Relaxed structures: Hf2ZrVSe8

Biaxial strain was applied to Hf2ZrVSe8 in the (0001) plane. Positive strain is tensile. The atoms and the rest of the lattice relaxed, so that the only stress is the imposed one.

Hf2ZrVSe8 (P-3m1), -2% biaxial strain in the (0001) plane, spin-polarized, relaxed in PBE+D3(BJ):
{"group": "P-3m1", "cell": {"a": 3.576, "c": 24.073}, "sites": [["Hf", "2c", 0, 0, 0.2449], ["Se", "2d", "1/3", "2/3", 0.0605], ["Se", "2d", "1/3", "2/3", 0.3134], ["Se", "2d", "1/3", "2/3", 0.5695], ["Se", "2d", "1/3", "2/3", 0.8237], ["V", "1a", 0, 0, 0], ["Zr", "1b", 0, 0, 0.5]]}

Hf2ZrVSe8 (P-3m1), -1% biaxial strain in the (0001) plane, spin-polarized, relaxed in PBE+D3(BJ):
{"group": "P-3m1", "cell": {"a": 3.613, "c": 23.949}, "sites": [["Hf", "2c", 0, 0, 0.2446], ["Se", "2d", "1/3", "2/3", 0.0602], ["Se", "2d", "1/3", "2/3", 0.3128], ["Se", "2d", "1/3", "2/3", 0.5691], ["Se", "2d", "1/3", "2/3", 0.8236], ["V", "1a", 0, 0, 0], ["Zr", "1b", 0, 0, 0.5]]}

Hf2ZrVSe8 (P-3m1), +1% biaxial strain in the (0001) plane, spin-polarized, relaxed in PBE+D3(BJ):
{"group": "P-3m1", "cell": {"a": 3.686, "c": 23.701}, "sites": [["Hf", "2c", 0, 0, 0.2439], ["Se", "2d", "1/3", "2/3", 0.0593], ["Se", "2d", "1/3", "2/3", 0.3114], ["Se", "2d", "1/3", "2/3", 0.5684], ["Se", "2d", "1/3", "2/3", 0.8237], ["V", "1a", 0, 0, 0], ["Zr", "1b", 0, 0, 0.5]]}

Hf2ZrVSe8 (P-3m1), +2% biaxial strain in the (0001) plane, spin-polarized, relaxed in PBE+D3(BJ):
{"group": "P-3m1", "cell": {"a": 3.722, "c": 23.581}, "sites": [["Hf", "2c", 0, 0, 0.2435], ["Se", "2d", "1/3", "2/3", 0.0588], ["Se", "2d", "1/3", "2/3", 0.3106], ["Se", "2d", "1/3", "2/3", 0.568], ["Se", "2d", "1/3", "2/3", 0.8238], ["V", "1a", 0, 0, 0], ["Zr", "1b", 0, 0, 0.5]]}

Hf2ZrVSe8 (P-3m1), +2% biaxial strain in the (0001) plane, other dimensions held, spin-polarized, relaxed in PBE+D3(BJ):
{"group": "P-3m1", "cell": {"a": 3.722, "c": 23.826}, "sites": [["Hf", "2c", 0, 0, 0.2435], ["Se", "2d", "1/3", "2/3", 0.0584], ["Se", "2d", "1/3", "2/3", 0.3101], ["Se", "2d", "1/3", "2/3", 0.5674], ["Se", "2d", "1/3", "2/3", 0.8232], ["V", "1a", 0, 0, 0], ["Zr", "1b", 0, 0, 0.5]]}
